Relaxed structures: Hf2Nb3C5

In Hf2Nb3C5, one Nb atom in 9 (site 1 of 2) was replaced by Ti, Mo or Ta. All runs used one cell of 30 atoms, in which the atoms and the lattice relaxed.

Hf2Nb3C5 (C2/m), relaxed in r2SCAN:
{"group": "C2/m", "cell": {"a": 5.559, "b": 3.21, "c": 13.25, "beta": 98.05}, "sites": [["C", "2a", 0, 0, 0], ["C", "4i", 0.1015, 0.5, 0.8045], ["C", "4i", 0.1994, 0, 0.5984], ["Hf", "4i", 0.0996, 0, 0.299], ["Nb", "2d", 0, 0.5, 0.5], ["Nb", "4i", 0.1987, 0.5, 0.0959]]}

Hf2Nb3C5 (C2/m), relaxed in PBEsol:
{"group": "C2/m", "cell": {"a": 5.519, "b": 3.187, "c": 13.16, "beta": 98.04}, "sites": [["C", "2a", 0, 0, 0], ["C", "4i", 0.1016, 0.5, 0.8047], ["C", "4i", 0.1993, 0, 0.5981], ["Hf", "4i", 0.0997, 0, 0.2991], ["Nb", "2d", 0, 0.5, 0.5], ["Nb", "4i", 0.1987, 0.5, 0.0962]]}

Hf2Nb3C5 (C2/m), relaxed in HSE06:
{"group": "C2/m", "cell": {"a": 5.535, "b": 3.196, "c": 13.202, "beta": 98.04}, "sites": [["C", "2a", 0, 0, 0], ["C", "4i", 0.1018, 0.5, 0.8054], ["C", "4i", 0.1992, 0, 0.5979], ["Hf", "4i", 0.0995, 0, 0.2988], ["Nb", "2d", 0, 0.5, 0.5], ["Nb", "4i", 0.1986, 0.5, 0.0954]]}

Ti substituting for Nb (site 1 of 2) in Hf2Nb3C5 (C2/m), 1 in 9, relaxed in r2SCAN:
{"group": "C2/m", "cell": {"a": 5.549, "b": 9.613, "c": 13.224, "beta": 98.03}, "sites": [["C", "2a", 0, 0, 0], ["C", "4g", 0, 0.3334, 0], ["C", "4i", 0.1012, 0.5, 0.804], ["C", "4i", 0.2011, 0, 0.5971], ["C", "8j", 0.1014, 0.1666, 0.804], ["C", "8j", 0.198, 0.3344, 0.5971], ["Hf", "4i", 0.1009, 0, 0.3002], ["Hf", "8j", 0.0996, 0.3337, 0.3001], ["Nb", "4h", 0, 0.1667, 0.5], ["Nb", "4i", 0.1988, 0.5, 0.0968], ["Nb", "8j", 0.1992, 0.1664, 0.0965], ["Ti", "2d", 0, 0.5, 0.5]]}

Ti substituting for Nb (site 1 of 2) in Hf2Nb3C5 (C2/m), 1 in 9, relaxed in PBEsol:
{"group": "C2/m", "cell": {"a": 5.509, "b": 9.542, "c": 13.136, "beta": 98.03}, "sites": [["C", "2a", 0, 0, 0], ["C", "4g", 0, 0.3334, 0], ["C", "4i", 0.1013, 0.5, 0.8042], ["C", "4i", 0.2013, 0, 0.5968], ["C", "8j", 0.1014, 0.1666, 0.8042], ["C", "8j", 0.1977, 0.3345, 0.5968], ["Hf", "4i", 0.1008, 0, 0.3002], ["Hf", "8j", 0.0997, 0.3337, 0.3002], ["Nb", "4h", 0, 0.1667, 0.5], ["Nb", "4i", 0.1989, 0.5, 0.0969], ["Nb", "8j", 0.1993, 0.1665, 0.0967], ["Ti", "2d", 0, 0.5, 0.5]]}

Ti substituting for Nb (site 1 of 2) in Hf2Nb3C5 (C2/m), 1 in 9, relaxed in HSE06:
{"group": "C2/m", "cell": {"a": 5.526, "b": 9.573, "c": 13.175, "beta": 98.03}, "sites": [["C", "2a", 0, 0, 0], ["C", "4g", 0, 0.3335, 0], ["C", "4i", 0.1014, 0.5, 0.8049], ["C", "4i", 0.201, 0, 0.5965], ["C", "8j", 0.1018, 0.1666, 0.805], ["C", "8j", 0.1977, 0.3345, 0.5965], ["Hf", "4i", 0.1007, 0, 0.2999], ["Hf", "8j", 0.0996, 0.3337, 0.2998], ["Nb", "4h", 0, 0.1666, 0.5], ["Nb", "4i", 0.1986, 0.5, 0.0965], ["Nb", "8j", 0.199, 0.1662, 0.096], ["Ti", "2d", 0, 0.5, 0.5]]}

Mo substituting for Nb (site 1 of 2) in Hf2Nb3C5 (C2/m), 1 in 9, relaxed in r2SCAN:
{"group": "C2/m", "cell": {"a": 5.549, "b": 9.611, "c": 13.22, "beta": 98.04}, "sites": [["C", "2a", 0, 0, 0], ["C", "4g", 0, 0.3336, 0], ["C", "4i", 0.101, 0.5, 0.8031], ["C", "4i", 0.1985, 0, 0.5976], ["C", "8j", 0.1014, 0.1666, 0.8041], ["C", "8j", 0.1996, 0.3329, 0.5976], ["Hf", "4i", 0.1003, 0, 0.3008], ["Hf", "8j", 0.1003, 0.3333, 0.3006], ["Mo", "2d", 0, 0.5, 0.5], ["Nb", "4h", 0, 0.1668, 0.5], ["Nb", "4i", 0.1992, 0.5, 0.0959], ["Nb", "8j", 0.1979, 0.1667, 0.096]]}

Mo substituting for Nb (site 1 of 2) in Hf2Nb3C5 (C2/m), 1 in 9, relaxed in PBEsol:
{"group": "C2/m", "cell": {"a": 5.51, "b": 9.541, "c": 13.131, "beta": 98.04}, "sites": [["C", "2a", 0, 0, 0], ["C", "4g", 0, 0.3336, 0], ["C", "4i", 0.101, 0.5, 0.8033], ["C", "4i", 0.1992, 0, 0.5972], ["C", "8j", 0.1015, 0.1666, 0.8043], ["C", "8j", 0.199, 0.3334, 0.5972], ["Hf", "4i", 0.1001, 0, 0.3006], ["Hf", "8j", 0.1003, 0.3332, 0.3005], ["Mo", "2d", 0, 0.5, 0.5], ["Nb", "4h", 0, 0.1668, 0.5], ["Nb", "4i", 0.1989, 0.5, 0.0962], ["Nb", "8j", 0.1981, 0.1666, 0.0962]]}

Mo substituting for Nb (site 1 of 2) in Hf2Nb3C5 (C2/m), 1 in 9, relaxed in HSE06:
{"group": "C2/m", "cell": {"a": 5.523, "b": 9.569, "c": 13.172, "beta": 98.03}, "sites": [["C", "2a", 0, 0, 0], ["C", "4g", 0, 0.3336, 0], ["C", "4i", 0.1013, 0.5, 0.804], ["C", "4i", 0.1982, 0, 0.597], ["C", "8j", 0.1017, 0.1666, 0.8051], ["C", "8j", 0.1996, 0.3327, 0.597], ["Hf", "4i", 0.1002, 0, 0.301], ["Hf", "8j", 0.1003, 0.3332, 0.3005], ["Mo", "2d", 0, 0.5, 0.5], ["Nb", "4h", 0, 0.167, 0.5], ["Nb", "4i", 0.1999, 0.5, 0.0955], ["Nb", "8j", 0.1973, 0.1664, 0.0957]]}

Ta substituting for Nb (site 1 of 2) in Hf2Nb3C5 (C2/m), 1 in 9, relaxed in r2SCAN:
{"group": "C2/m", "cell": {"a": 5.558, "b": 9.626, "c": 13.243, "beta": 98.05}, "sites": [["C", "2a", 0, 0, 0], ["C", "4g", 0, 0.3333, 0], ["C", "4i", 0.1015, 0.5, 0.8044], ["C", "4i", 0.2014, 0, 0.5979], ["C", "8j", 0.1014, 0.1667, 0.8043], ["C", "8j", 0.1981, 0.3344, 0.5979], ["Hf", "4i", 0.0993, 0, 0.299], ["Hf", "8j", 0.0997, 0.3332, 0.299], ["Nb", "4h", 0, 0.1667, 0.5], ["Nb", "4i", 0.1984, 0.5, 0.096], ["Nb", "8j", 0.1988, 0.1665, 0.0959], ["Ta", "2d", 0, 0.5, 0.5]]}

Ta substituting for Nb (site 1 of 2) in Hf2Nb3C5 (C2/m), 1 in 9, relaxed in PBEsol:
{"group": "C2/m", "cell": {"a": 5.518, "b": 9.559, "c": 13.156, "beta": 98.05}, "sites": [["C", "2a", 0, 0, 0], ["C", "4g", 0, 0.3333, 0], ["C", "4i", 0.1016, 0.5, 0.8047], ["C", "4i", 0.2009, 0, 0.5977], ["C", "8j", 0.1015, 0.1667, 0.8046], ["C", "8j", 0.1983, 0.3342, 0.5978], ["Hf", "4i", 0.0993, 0, 0.299], ["Hf", "8j", 0.0998, 0.3332, 0.299], ["Nb", "4h", 0, 0.1667, 0.5], ["Nb", "4i", 0.1985, 0.5, 0.0963], ["Nb", "8j", 0.1988, 0.1666, 0.0962], ["Ta", "2d", 0, 0.5, 0.5]]}

Ta substituting for Nb (site 1 of 2) in Hf2Nb3C5 (C2/m), 1 in 9, relaxed in HSE06:
{"group": "C2/m", "cell": {"a": 5.535, "b": 9.587, "c": 13.198, "beta": 98.04}, "sites": [["C", "2a", 0, 0, 0], ["C", "4g", 0, 0.3333, 0], ["C", "4i", 0.1018, 0.5, 0.8054], ["C", "4i", 0.2007, 0, 0.5976], ["C", "8j", 0.1018, 0.1667, 0.8053], ["C", "8j", 0.1984, 0.3341, 0.5976], ["Hf", "4i", 0.0992, 0, 0.2987], ["Hf", "8j", 0.0995, 0.3332, 0.2986], ["Nb", "4h", 0, 0.1667, 0.5], ["Nb", "4i", 0.1983, 0.5, 0.0955], ["Nb", "8j", 0.1987, 0.1665, 0.0954], ["Ta", "2d", 0, 0.5, 0.5]]}
